Relaxed structures: WS2

A second layer was laid on a sheet of WS2, in different stackings. The atoms and the in-plane lattice relaxed, and the threefold axis kept the layers from sliding.

A sheet of WS2, relaxed in r2SCAN+rVV10 (VASP):
3
Lattice="1.5864 2.7478 0 -3.1729 0 0 0 0 16.1555" pbc="T T F"
S 0 1.832 6.514
W -1.586 0.916 8.078
S 0 1.832 9.641

A sheet of WS2, two layers, parallel, S over S, relaxed in r2SCAN+rVV10 (VASP):
6
Lattice="1.5861 2.7472 0 -3.1721 0 0 0 0 22.9753" pbc="T T F"
S 0 0 6.497
W 0 1.831 8.061
S 0 0 9.625
S 0 0 13.35
W 0 1.831 14.914
S 0 0 16.478

A sheet of WS2, two layers, parallel, S over S, relaxed in LDA (GPAW):
6
Lattice="1.5612 2.7041 0 -3.1224 0 0 0 0 22.9753" pbc="T T F"
S 0 0 6.529
W 0 1.803 8.088
S 0 0 9.648
S 0 0 13.327
W 0 1.803 14.887
S 0 0 16.446

A sheet of WS2, two layers, parallel, S over a hollow, relaxed in r2SCAN+rVV10 (VASP):
6
Lattice="1.5868 2.7485 0 -3.1737 0 0 0 0 22.2753" pbc="T T F"
S 0 0 6.436
W 0 1.832 7.999
S 0 0 9.562
S -1.587 0.916 12.713
W 0 0 14.276
S -1.587 0.916 15.839

A sheet of WS2, two layers, parallel, S over a hollow, relaxed in rev-vdW-DF2 (VASP):
6
Lattice="1.585 2.7454 0 -3.1701 0 0 0 0 22.2753" pbc="T T F"
S 0 0 6.457
W 0 1.83 8.034
S 0 0 9.61
S -1.585 0.915 12.664
W 0 0 14.242
S -1.585 0.915 15.819

A sheet of WS2, two layers, parallel, S over a hollow, relaxed in LDA (GPAW):
6
Lattice="1.5623 2.7059 0 -3.1245 0 0 0 0 22.2753" pbc="T T F"
S 0 0 6.549
W 0 1.804 8.108
S 0 0 9.667
S -1.562 0.902 12.608
W 0 0 14.168
S -1.562 0.902 15.726

A sheet of WS2, two layers, turned 180°, S over S, relaxed in r2SCAN+rVV10 (VASP):
6
Lattice="1.5861 2.7472 0 -3.1721 0 0 0 0 22.9753" pbc="T T F"
S 0 0 6.512
W 0 1.831 8.076
S 0 0 9.64
S 0 0 13.336
W -1.586 0.916 14.9
S 0 0 16.463

A sheet of WS2, two layers, turned 180°, S over S, relaxed in LDA (GPAW):
6
Lattice="1.5612 2.704 0 -3.1223 0 0 0 0 22.9753" pbc="T T F"
S 0 0 6.553
W 0 1.803 8.112
S 0 0 9.672
S 0 0 13.304
W -1.561 0.901 14.863
S 0 0 16.423

A sheet of WS2, two layers, turned 180°, S over W, relaxed in r2SCAN+rVV10 (VASP):
6
Lattice="1.5865 2.7478 0 -3.1729 0 0 0 0 22.2753" pbc="T T F"
S 0 0 6.44
W 0 1.832 8.003
S 0 0 9.567
S 0 1.832 12.708
W 0 0 14.272
S 0 1.832 15.835

A sheet of WS2, two layers, turned 180°, S over W, relaxed in LDA (GPAW):
6
Lattice="1.5615 2.7046 0 -3.123 0 0 0 0 22.2753" pbc="T T F"
S 0 0 6.542
W 0 1.803 8.101
S 0 0 9.662
S 0 1.803 12.613
W 0 0 14.174
S 0 1.803 15.733
